Trigonal In4Ga3P3As4 from first principles

The starting structure is that of InAs (F-43m), with 3/7 of the As replaced by P and 3/7 of the In replaced by Ga in one ordered arrangement. The last HSE06 run on this cell left a force of 0.09 eV/Å, so it isn't at rest in the electronic state that this run found.

Structure relaxed by HSE06 in the program VASP. Relaxed separately: r2SCAN (VASP) and the machine-learned potential PET-OMat-S.

Computing times, on virtual CPUs of a shared Intel Xeon server
Method | k-points | One run
HSE06 (VASP) | 3×3×3 | 19 min on 16 CPUs
r2SCAN (VASP) | 7×7×7 | 3.9 min on 16 CPUs
MS1 (VASP) | 7×7×7 | 6.2 min on 6 CPUs
PET-OMat-S | n/a | under 1 s on 1 CPU
One run is the wall time to compute the 14-atom cell from scratch, at fixed geometry with those k-points, plus any analysis of its bands, orbitals and charges, which differs between methods. Semilocal runs correct the energies, forces and stresses of HSE06 (VASP) for a coarse k-mesh, and a single run's time leaves them out.

The formation energy's elemental references include orthorhombic P. The HSE06 k-mesh is coarse, which can put its gap about 0.1 eV off.

The crystal is trigonal (R3m). Its primitive cell in POSCAR format:
In4Ga3P3As4
1.0
2.0643 3.5755 0
-2.0643 3.5755 0
0 -2.3837 23.6771
P Ga As In
3 3 4 4
Direct
0.9979 0.9979 0.9936
0.2878 0.2878 0.8633
0.5729 0.5729 0.7187
0.3212 0.3212 0.9636
0.1789 0.1789 0.5367
0.749 0.749 0.247
0.8566 0.8566 0.5699
0.1443 0.1443 0.4329
0.4267 0.4267 0.28
0.7144 0.7144 0.1431
0.6088 0.6088 0.8265
0.8939 0.8939 0.6817
0.4638 0.4638 0.3915
0.0339 0.0339 0.1016

At 0 K, PET-OMat-S finds no imaginary vibration in a supercell of 56 atoms.

Property | HSE06 | r2SCAN | PET-OMat-S
Band gap (eV) | 0.75 | 0.32 | n/a
Formation energy (eV/atom) | −0.371 | −0.385 | −0.256
Volume per atom (Å³) | 24.97 | 24.86 | 25.80
Bulk modulus (GPa) | n/a | n/a | 56

In HSE06 the valence edge is mainly As p; the conduction edge is mainly Ga s and As s. Local-orbital vdW-DF-cx in the program SIESTA disagrees on the band gap, giving 0.00 eV. PBEsol in the program VASP disagrees on the band gap, giving 0.00 eV.